Relaxed structures: Hg2Zn2OF6

One point defect at a time was put into Hg2Zn2OF6: Zn vacancy; Hg-on-Zn antisite; O interstitial. The perfect cell has 44 atoms. Its lattice was held, and the atoms relaxed.

Hg2Zn2OF6 (Fd-3m), relaxed in r2SCAN+rVV10:
{"group": "Fd-3m", "origin": 2, "cell": {"a": 10.381}, "sites": [["F", "48f", 0.0757, 0.375, 0.875], ["Hg", "16c", 0, 0, 0], ["O", "8a", 0.125, 0.125, 0.125], ["Zn", "16d", 0, 0, 0.5]]}

A neutral Zn vacancy in Hg2Zn2OF6 (Fd-3m), 44-atom cell, spin-polarized, relaxed in r2SCAN:
{"group": "P2/m", "cell": {"a": 7.372, "b": 7.372, "c": 10.426, "beta": 90.0}, "sites": [["F", "2m", 0.2303, 0, 0.6049], ["F", "2m", 0.2643, 0, 0.1859], ["F", "2n", 0.2337, 0.5, 0.3193], ["F", "2n", 0.2485, 0.5, 0.917], ["F", "4o", 0.0494, 0.2986, 0.1279], ["F", "4o", 0.0681, 0.1983, 0.3805], ["F", "4o", 0.4474, 0.2998, 0.1207], ["F", "4o", 0.4773, 0.2492, 0.3708], ["Hg", "1a", 0, 0, 0], ["Hg", "1d", 0.5, 0, 0], ["Hg", "1f", 0, 0.5, 0.5], ["Hg", "1h", 0.5, 0.5, 0.5], ["Hg", "4o", 0.2437, 0.2445, 0.7475], ["O", "2m", 0.2466, 0, 0.8835], ["O", "2n", 0.2361, 0.5, 0.6236], ["Zn", "1b", 0, 0.5, 0], ["Zn", "1c", 0, 0, 0.5], ["Zn", "1e", 0.5, 0.5, 0], ["Zn", "4o", 0.2612, 0.25, 0.2547]]}

A neutral Zn vacancy in Hg2Zn2OF6 (Fd-3m), 44-atom cell, spin-polarized, relaxed in PBEsol:
{"group": "P2/m", "cell": {"a": 7.368, "b": 7.368, "c": 10.42, "beta": 90.0}, "sites": [["F", "2m", 0.229, 0, 0.6066], ["F", "2m", 0.266, 0, 0.1851], ["F", "2n", 0.2363, 0.5, 0.3196], ["F", "2n", 0.2482, 0.5, 0.9166], ["F", "4o", 0.0495, 0.298, 0.1282], ["F", "4o", 0.0712, 0.1978, 0.381], ["F", "4o", 0.4488, 0.2985, 0.1201], ["F", "4o", 0.4818, 0.249, 0.3703], ["Hg", "1a", 0, 0, 0], ["Hg", "1d", 0.5, 0, 0], ["Hg", "1f", 0, 0.5, 0.5], ["Hg", "1h", 0.5, 0.5, 0.5], ["Hg", "4o", 0.24, 0.2456, 0.7478], ["O", "2m", 0.2449, 0, 0.8834], ["O", "2n", 0.2322, 0.5, 0.6243], ["Zn", "1b", 0, 0.5, 0], ["Zn", "1c", 0, 0, 0.5], ["Zn", "1e", 0.5, 0.5, 0], ["Zn", "4o", 0.2639, 0.2498, 0.2552]]}

A neutral Zn vacancy in Hg2Zn2OF6 (Fd-3m), 44-atom cell, spin-polarized, relaxed in r2SCAN+rVV10:
{"group": "P2/m", "cell": {"a": 7.34, "b": 7.34, "c": 10.381, "beta": 90.0}, "sites": [["F", "2m", 0.2333, 0, 0.6007], ["F", "2m", 0.2616, 0, 0.1835], ["F", "2n", 0.234, 0.5, 0.3209], ["F", "2n", 0.2487, 0.5, 0.9165], ["F", "4o", 0.0498, 0.298, 0.1274], ["F", "4o", 0.0633, 0.2, 0.3791], ["F", "4o", 0.449, 0.2989, 0.1213], ["F", "4o", 0.4747, 0.2453, 0.3721], ["Hg", "1a", 0, 0, 0], ["Hg", "1d", 0.5, 0, 0], ["Hg", "1f", 0, 0.5, 0.5], ["Hg", "1h", 0.5, 0.5, 0.5], ["Hg", "4o", 0.2455, 0.244, 0.7465], ["O", "2m", 0.247, 0, 0.882], ["O", "2n", 0.2398, 0.5, 0.6229], ["Zn", "1b", 0, 0.5, 0], ["Zn", "1c", 0, 0, 0.5], ["Zn", "1e", 0.5, 0.5, 0], ["Zn", "4o", 0.2604, 0.2495, 0.2549]]}

A neutral Hg-on-Zn antisite in Hg2Zn2OF6 (Fd-3m), 44-atom cell, relaxed in r2SCAN:
{"group": "P2/m", "cell": {"a": 7.372, "b": 7.372, "c": 10.426, "beta": 90.0}, "sites": [["F", "2m", 0.2296, 0, 0.6013], ["F", "2m", 0.2691, 0, 0.182], ["F", "2n", 0.2477, 0.5, 0.9272], ["F", "2n", 0.2505, 0.5, 0.3226], ["F", "4o", 0.0572, 0.3008, 0.1242], ["F", "4o", 0.0769, 0.1952, 0.3806], ["F", "4o", 0.4563, 0.2975, 0.1216], ["F", "4o", 0.4739, 0.2357, 0.3671], ["Hg", "1a", 0, 0, 0], ["Hg", "1d", 0.5, 0, 0], ["Hg", "1f", 0, 0.5, 0.5], ["Hg", "1g", 0.5, 0, 0.5], ["Hg", "1h", 0.5, 0.5, 0.5], ["Hg", "4o", 0.2327, 0.2537, 0.7556], ["O", "2m", 0.2402, 0, 0.8802], ["O", "2n", 0.2289, 0.5, 0.6311], ["Zn", "1b", 0, 0.5, 0], ["Zn", "1c", 0, 0, 0.5], ["Zn", "1e", 0.5, 0.5, 0], ["Zn", "4o", 0.2583, 0.2537, 0.2473]]}

A neutral Hg-on-Zn antisite in Hg2Zn2OF6 (Fd-3m), 44-atom cell, relaxed in PBEsol:
{"group": "P2/m", "cell": {"a": 7.368, "b": 7.368, "c": 10.42, "beta": 90.0}, "sites": [["F", "2m", 0.2302, 0, 0.6014], ["F", "2m", 0.2692, 0, 0.1808], ["F", "2n", 0.2477, 0.5, 0.9261], ["F", "2n", 0.2512, 0.5, 0.3234], ["F", "4o", 0.0569, 0.3002, 0.1241], ["F", "4o", 0.0756, 0.1959, 0.3803], ["F", "4o", 0.4576, 0.2965, 0.1217], ["F", "4o", 0.475, 0.236, 0.3674], ["Hg", "1a", 0, 0, 0], ["Hg", "1d", 0.5, 0, 0], ["Hg", "1f", 0, 0.5, 0.5], ["Hg", "1g", 0.5, 0, 0.5], ["Hg", "1h", 0.5, 0.5, 0.5], ["Hg", "4o", 0.2317, 0.2536, 0.7555], ["O", "2m", 0.2394, 0, 0.88], ["O", "2n", 0.2281, 0.5, 0.631], ["Zn", "1b", 0, 0.5, 0], ["Zn", "1c", 0, 0, 0.5], ["Zn", "1e", 0.5, 0.5, 0], ["Zn", "4o", 0.2587, 0.2534, 0.2474]]}

A neutral Hg-on-Zn antisite in Hg2Zn2OF6 (Fd-3m), 44-atom cell, relaxed in r2SCAN+rVV10:
{"group": "P2/m", "cell": {"a": 7.34, "b": 7.34, "c": 10.381, "beta": 90.0}, "sites": [["F", "2m", 0.2295, 0, 0.6017], ["F", "2m", 0.2683, 0, 0.1815], ["F", "2n", 0.2477, 0.5, 0.9269], ["F", "2n", 0.2506, 0.5, 0.3231], ["F", "4o", 0.0574, 0.3005, 0.124], ["F", "4o", 0.0767, 0.1957, 0.3808], ["F", "4o", 0.4572, 0.2971, 0.1217], ["F", "4o", 0.4746, 0.2356, 0.3668], ["Hg", "1a", 0, 0, 0], ["Hg", "1d", 0.5, 0, 0], ["Hg", "1f", 0, 0.5, 0.5], ["Hg", "1g", 0.5, 0, 0.5], ["Hg", "1h", 0.5, 0.5, 0.5], ["Hg", "4o", 0.2326, 0.2537, 0.7557], ["O", "2m", 0.2405, 0, 0.8802], ["O", "2n", 0.2297, 0.5, 0.6308], ["Zn", "1b", 0, 0.5, 0], ["Zn", "1c", 0, 0, 0.5], ["Zn", "1e", 0.5, 0.5, 0], ["Zn", "4o", 0.2586, 0.2536, 0.2473]]}

A neutral O interstitial in Hg2Zn2OF6 (Fd-3m), 44-atom cell, relaxed in r2SCAN:
{"group": "C222", "cell": {"a": 10.426, "b": 10.426, "c": 10.426}, "sites": [["F", "4e", 0.1795, 0, 0], ["F", "4f", 0.198, 0.5, 0.5], ["F", "4g", 0, 0.2122, 0], ["F", "4h", 0, 0.3012, 0.5], ["F", "4i", 0, 0, 0.2068], ["F", "4j", 0, 0.5, 0.2957], ["F", "4k", 0.25, 0.25, 0.0547], ["F", "4k", 0.25, 0.25, 0.4474], ["F", "8l", 0.0423, 0.2502, 0.2523], ["F", "8l", 0.2448, 0.0533, 0.2532], ["Hg", "8l", 0.1234, 0.1234, 0.6188], ["Hg", "8l", 0.1434, 0.369, 0.8638], ["O", "2d", 0, 0, 0.5], ["O", "4e", 0.0682, 0.5, 0], ["O", "4k", 0.25, 0.25, 0.7337], ["Zn", "8l", 0.1192, 0.1287, 0.1257], ["Zn", "8l", 0.124, 0.3754, 0.3728]]}

A neutral O interstitial in Hg2Zn2OF6 (Fd-3m), 44-atom cell, relaxed in PBEsol:
{"group": "C222", "cell": {"a": 10.42, "b": 10.42, "c": 10.42}, "sites": [["F", "4e", 0.1795, 0.5, 0], ["F", "4f", 0.199, 0, 0.5], ["F", "4g", 0, 0.2866, 0], ["F", "4h", 0, 0.1996, 0.5], ["F", "4i", 0, 0, 0.295], ["F", "4j", 0, 0.5, 0.2079], ["F", "4k", 0.25, 0.25, 0.5518], ["F", "4k", 0.25, 0.25, 0.9457], ["F", "8l", 0.041, 0.2497, 0.7477], ["F", "8l", 0.2446, 0.4472, 0.7469], ["Hg", "8l", 0.1233, 0.3765, 0.3812], ["Hg", "8l", 0.1446, 0.1305, 0.1359], ["O", "2c", 0, 0.5, 0.5], ["O", "4e", 0.0677, 0, 0], ["O", "4k", 0.25, 0.25, 0.266], ["Zn", "8l", 0.1187, 0.3711, 0.8742], ["Zn", "8l", 0.1239, 0.1245, 0.6273]]}

A neutral O interstitial in Hg2Zn2OF6 (Fd-3m), 44-atom cell, relaxed in r2SCAN+rVV10:
{"group": "C222", "cell": {"a": 10.381, "b": 10.381, "c": 10.381}, "sites": [["F", "4e", 0.1794, 0, 0], ["F", "4f", 0.1977, 0.5, 0.5], ["F", "4g", 0, 0.2134, 0], ["F", "4h", 0, 0.3013, 0.5], ["F", "4i", 0, 0, 0.2071], ["F", "4j", 0, 0.5, 0.2946], ["F", "4k", 0.25, 0.25, 0.0547], ["F", "4k", 0.25, 0.25, 0.4472], ["F", "8l", 0.0415, 0.2502, 0.2523], ["F", "8l", 0.2446, 0.0532, 0.2532], ["Hg", "8l", 0.1236, 0.1233, 0.6185], ["Hg", "8l", 0.1435, 0.3688, 0.8636], ["O", "2d", 0, 0, 0.5], ["O", "4e", 0.0685, 0.5, 0], ["O", "4k", 0.25, 0.25, 0.7328], ["Zn", "8l", 0.119, 0.1288, 0.1257], ["Zn", "8l", 0.1238, 0.3754, 0.3725]]}
